Relaxed structures: InAlWO6

In InAlWO6, every In atom was replaced by Sc or Ga. Each began in the structure of InAlWO6, and the atoms and the lattice relaxed within its symmetry.

InAlWO6 (P-31c), relaxed in BEEF-vdW (VASP):
{"group": "P-31c", "cell": {"a": 5.049, "c": 9.333}, "sites": [["Al", "2c", "1/3", "2/3", 0.25], ["In", "2b", 0, 0, 0], ["O", "12i", 0.0027, 0.3607, 0.1383], ["W", "2d", "1/3", "2/3", 0.75]]}

InAlWO6 (P-31c), relaxed in r2SCAN+D3(BJ) (our DFT code):
{"group": "P-31c", "cell": {"a": 4.973, "c": 9.147}, "sites": [["Al", "2c", "1/3", "2/3", 0.25], ["In", "2b", 0, 0, 0], ["O", "12i", 0.003, 0.3602, 0.1371], ["W", "2d", "1/3", "2/3", 0.75]]}

ScAlWO6 (P-31c), relaxed in PBEsol (our DFT code):
{"group": "P-31c", "cell": {"a": 4.938, "c": 9.108}, "sites": [["Al", "2c", "1/3", "2/3", 0.25], ["O", "12i", 0.0021, 0.353, 0.1357], ["Sc", "2b", 0, 0, 0], ["W", "2d", "1/3", "2/3", 0.75]]}

ScAlWO6 (P-31c), relaxed in BEEF-vdW (VASP):
{"group": "P-31c", "cell": {"a": 4.998, "c": 9.249}, "sites": [["Al", "2c", "1/3", "2/3", 0.25], ["O", "12i", 0.0024, 0.3538, 0.1367], ["Sc", "2b", 0, 0, 0], ["W", "2d", "1/3", "2/3", 0.75]]}

ScAlWO6 (P-31c), relaxed in r2SCAN+D3(BJ) (our DFT code):
{"group": "P-31c", "cell": {"a": 4.933, "c": 9.09}, "sites": [["Al", "2c", "1/3", "2/3", 0.25], ["O", "12i", 0.0027, 0.3544, 0.1359], ["Sc", "2b", 0, 0, 0], ["W", "2d", "1/3", "2/3", 0.75]]}

GaAlWO6 (P-31c), relaxed in PBEsol (our DFT code):
{"group": "P-31c", "cell": {"a": 4.88, "c": 8.653}, "sites": [["Al", "2c", "1/3", "2/3", 0.25], ["Ga", "2b", 0, 0, 0], ["O", "12i", 0.0021, 0.3437, 0.1306], ["W", "2d", "1/3", "2/3", 0.75]]}

GaAlWO6 (P-31c), relaxed in BEEF-vdW (VASP):
{"group": "P-31c", "cell": {"a": 4.943, "c": 8.781}, "sites": [["Al", "2c", "1/3", "2/3", 0.25], ["Ga", "2b", 0, 0, 0], ["O", "12i", 0.0026, 0.3451, 0.1317], ["W", "2d", "1/3", "2/3", 0.75]]}

GaAlWO6 (P-31c), relaxed in r2SCAN+D3(BJ) (our DFT code):
{"group": "P-31c", "cell": {"a": 4.866, "c": 8.616}, "sites": [["Al", "2c", "1/3", "2/3", 0.25], ["Ga", "2b", 0, 0, 0], ["O", "12i", 0.0028, 0.3436, 0.1306], ["W", "2d", "1/3", "2/3", 0.75]]}

GaAlWO6 (P-31c), held on the lattice of InAlWO6, relaxed in r2SCAN (our DFT code):
{"group": "P-31c", "cell": {"a": 4.982, "c": 9.186}, "sites": [["Al", "2c", "1/3", "2/3", 0.25], ["Ga", "2b", 0, 0, 0], ["O", "12i", 0.0016, 0.345, 0.6356], ["W", "2d", "1/3", "2/3", 0.75]]}

GaAlWO6 (P-31c), held on the lattice of InAlWO6, relaxed in PBEsol (our DFT code):
{"group": "P-31c", "cell": {"a": 4.986, "c": 9.175}, "sites": [["Al", "2c", "1/3", "2/3", 0.25], ["Ga", "2b", 0, 0, 0], ["O", "12i", 0.0019, 0.3454, 0.6353], ["W", "2d", "1/3", "2/3", 0.75]]}

GaAlWO6 (P-31c), held on the lattice of InAlWO6, relaxed in BEEF-vdW (VASP):
{"group": "P-31c", "cell": {"a": 5.049, "c": 9.333}, "sites": [["Al", "2c", "1/3", "2/3", 0.25], ["Ga", "2b", 0, 0, 0], ["O", "12i", 0.0009, 0.3471, 0.6366], ["W", "2d", "1/3", "2/3", 0.75]]}

GaAlWO6 (P-31c), held on the lattice of InAlWO6, relaxed in r2SCAN+D3(BJ) (our DFT code):
{"group": "P-31c", "cell": {"a": 4.973, "c": 9.147}, "sites": [["Al", "2c", "1/3", "2/3", 0.25], ["Ga", "2b", 0, 0, 0], ["O", "12i", 0.0013, 0.3447, 0.6353], ["W", "2d", "1/3", "2/3", 0.75]]}
